Relaxed structures: CdClI

Sheets with different numbers of (100) layers were taken from layered CdClI, stacked as in the bulk. Indices refer to the conventional cell of the ordered crystal (P21/m). Each sheet stands free in vacuum, and its atoms and in-plane lattice relaxed.

CdClI (P21/m), relaxed in rVV10 (our DFT code):
{"group": "P2_1/m", "cell": {"a": 6.642, "b": 4.141, "c": 7.001, "beta": 95.53}, "sites": [["Cd", "2e", 0.4932, 0.75, 0.7543], ["Cl", "2e", 0.2876, 0.25, 0.9019], ["I", "2e", 0.2263, 0.75, 0.3909]]}

CdClI (P21/m), relaxed in r2SCAN+D3(BJ)+SOC (our DFT code):
{"group": "P2_1/m", "cell": {"a": 6.79, "b": 4.091, "c": 6.903, "beta": 95.97}, "sites": [["Cd", "2e", 0.497, 0.75, 0.7548], ["Cl", "2e", 0.298, 0.25, 0.8979], ["I", "2e", 0.2346, 0.75, 0.3908]]}

A sheet of CdClI (P21/m), 1 layer, relaxed in HSE06+D3 (VASP):
6
Lattice="4.1187 0 0 0 6.9414 0 0 0 16.619" pbc="T T F"
I 1.03 2.61 6.509
Cl 3.089 6.038 6.966
Cd 3.089 1.383 8.294
Cd 1.03 4.92 8.325
Cl 1.03 0.266 9.653
I 3.089 3.694 10.11

A sheet of CdClI (P21/m), 1 layer, relaxed in rVV10 (our DFT code):
6
Lattice="4.1456 0 0 0 6.9758 0 0 0 16.619" pbc="T T F"
I 1.036 2.616 6.471
Cl 3.109 6.069 6.928
Cd 3.109 1.392 8.3
Cd 1.036 4.943 8.319
Cl 1.036 0.266 9.691
I 3.109 3.719 10.148

A sheet of CdClI (P21/m), 1 layer, relaxed in r2SCAN+D3(BJ) (our DFT code):
6
Lattice="4.0996 0 0 0 6.8949 0 0 0 16.619" pbc="T T F"
I 1.025 2.582 6.501
Cl 3.075 5.995 6.959
Cd 3.075 1.373 8.301
Cd 1.025 4.888 8.318
Cl 1.025 0.266 9.66
I 3.075 3.679 10.118

A sheet of CdClI (P21/m), 1 layer, relaxed in r2SCAN+D3(BJ)+SOC (our DFT code):
6
Lattice="4.1002 0 0 0 6.8958 0 0 0 16.619" pbc="T T F"
I 1.025 2.583 6.5
Cl 3.075 5.997 6.958
Cd 3.075 1.373 8.302
Cd 1.025 4.889 8.317
Cl 1.025 0.265 9.661
I 3.075 3.679 10.119

A sheet of CdClI (P21/m), 2 layers, relaxed in HSE06+D3 (VASP):
12
Lattice="4.1167 0 0 0 6.9491 0 0 0 23.2329" pbc="T T F"
I 1.029 2.642 6.366
Cl 3.088 6.087 6.817
Cd 3.088 1.422 8.16
Cd 1.029 4.962 8.166
Cl 1.029 0.295 9.512
I 3.088 3.744 9.949
I 1.029 1.927 13.284
Cl 3.088 5.376 13.721
Cd 3.088 0.709 15.067
Cd 1.029 4.25 15.073
Cl 1.029 6.534 16.415
I 3.088 3.03 16.867

A sheet of CdClI (P21/m), 2 layers, relaxed in rVV10 (our DFT code):
12
Lattice="4.1433 0 0 0 6.9839 0 0 0 23.2329" pbc="T T F"
I 1.036 2.617 6.451
Cl 3.107 6.102 6.896
Cd 3.107 1.406 8.297
Cd 1.036 4.962 8.27
Cl 1.036 0.261 9.681
I 3.107 3.753 10.105
I 1.036 1.947 13.128
Cl 3.107 5.439 13.552
Cd 1.036 4.294 14.936
Cd 3.107 0.738 14.963
Cl 1.036 6.581 16.337
I 3.107 3.083 16.782

A sheet of CdClI (P21/m), 2 layers, relaxed in r2SCAN+D3(BJ) (our DFT code):
12
Lattice="4.0949 0 0 0 6.897 0 0 0 23.2329" pbc="T T F"
I 1.024 2.593 6.425
Cl 3.071 6.023 6.876
Cd 3.071 1.392 8.236
Cd 1.024 4.909 8.226
Cl 1.024 0.276 9.592
I 3.071 3.71 10.025
I 1.024 1.919 13.207
Cl 3.071 5.353 13.641
Cd 3.071 0.72 15.007
Cd 1.024 4.237 14.997
Cl 1.024 6.503 16.357
I 3.071 3.036 16.808

A sheet of CdClI (P21/m), 2 layers, relaxed in r2SCAN+D3(BJ)+SOC (our DFT code):
12
Lattice="4.095 0 0 0 6.8962 0 0 0 23.2329" pbc="T T F"
I 1.024 2.61 6.416
Cl 3.071 6.04 6.868
Cd 3.071 1.408 8.229
Cd 1.024 4.925 8.218
Cl 1.024 0.29 9.584
I 3.071 3.724 10.021
I 1.024 1.904 13.212
Cl 3.071 5.338 13.649
Cd 3.071 0.704 15.015
Cd 1.024 4.22 15.004
Cl 1.024 6.485 16.365
I 3.071 3.018 16.817

A sheet of CdClI (P21/m), 3 layers, relaxed in HSE06+D3 (VASP):
18
Lattice="4.1152 0 0 0 6.9454 0 0 0 29.8467" pbc="T T F"
I 1.029 2.658 6.198
Cl 3.086 6.102 6.65
Cd 3.086 1.438 7.992
Cd 1.029 4.978 8
Cl 1.029 0.312 9.346
I 3.086 3.76 9.784
I 1.029 1.955 13.138
Cl 3.086 5.416 13.571
Cd 3.086 0.745 14.931
Cd 1.029 4.285 14.916
Cl 1.029 6.56 16.275
I 3.086 3.075 16.708
I 1.029 1.27 20.063
Cl 3.086 4.718 20.501
Cd 3.086 0.052 21.847
Cd 1.029 3.592 21.854
Cl 1.029 5.874 23.197
I 3.086 2.372 23.649

A sheet of CdClI (P21/m), 3 layers, relaxed in rVV10 (our DFT code):
18
Lattice="4.142 0 0 0 6.9875 0 0 0 29.8467" pbc="T T F"
I 1.035 2.612 6.437
Cl 3.106 6.1 6.881
Cd 3.106 1.4 8.284
Cd 1.035 4.959 8.254
Cl 1.035 0.254 9.667
I 3.106 3.749 10.09
I 1.035 1.943 13.109
Cl 3.106 5.469 13.519
Cd 1.035 4.311 14.884
Cd 3.106 0.75 14.963
Cl 1.035 6.579 16.328
I 3.106 3.117 16.738
I 1.035 1.311 19.757
Cl 3.106 4.807 20.18
Cd 3.106 0.102 21.593
Cd 1.035 3.661 21.563
Cl 1.035 5.948 22.966
I 3.106 2.449 23.409

A sheet of CdClI (P21/m), 3 layers, relaxed in r2SCAN+D3(BJ) (our DFT code):
18
Lattice="4.0944 0 0 0 6.9024 0 0 0 29.8467" pbc="T T F"
I 1.024 2.584 6.405
Cl 3.071 6.02 6.854
Cd 3.071 1.382 8.217
Cd 1.024 4.904 8.2
Cl 1.024 0.264 9.57
I 3.071 3.705 9.998
I 1.024 1.925 13.139
Cl 3.071 5.389 13.557
Cd 3.071 0.737 14.949
Cd 1.024 4.262 14.898
Cl 1.024 6.512 16.289
I 3.071 3.073 16.707
I 1.024 1.294 19.849
Cl 3.071 4.735 20.276
Cd 3.071 0.095 21.646
Cd 1.024 3.616 21.63
Cl 1.024 5.881 22.993
I 3.071 2.415 23.441

A sheet of CdClI (P21/m), 3 layers, relaxed in r2SCAN+D3(BJ)+SOC (our DFT code):
18
Lattice="4.0942 0 0 0 6.8995 0 0 0 29.8467" pbc="T T F"
I 1.024 2.64 6.349
Cl 3.071 6.072 6.801
Cd 3.071 1.437 8.162
Cd 1.024 4.956 8.15
Cl 1.024 0.318 9.517
I 3.071 3.754 9.953
I 1.024 1.931 13.131
Cl 3.071 5.385 13.559
Cd 3.071 0.738 14.943
Cd 1.024 4.258 14.904
Cl 1.024 6.511 16.287
I 3.071 3.065 16.716
I 1.024 1.243 19.894
Cl 3.071 4.679 20.33
Cd 3.071 0.041 21.696
Cd 1.024 3.56 21.685
Cl 1.024 5.824 23.046
I 3.071 2.357 23.498
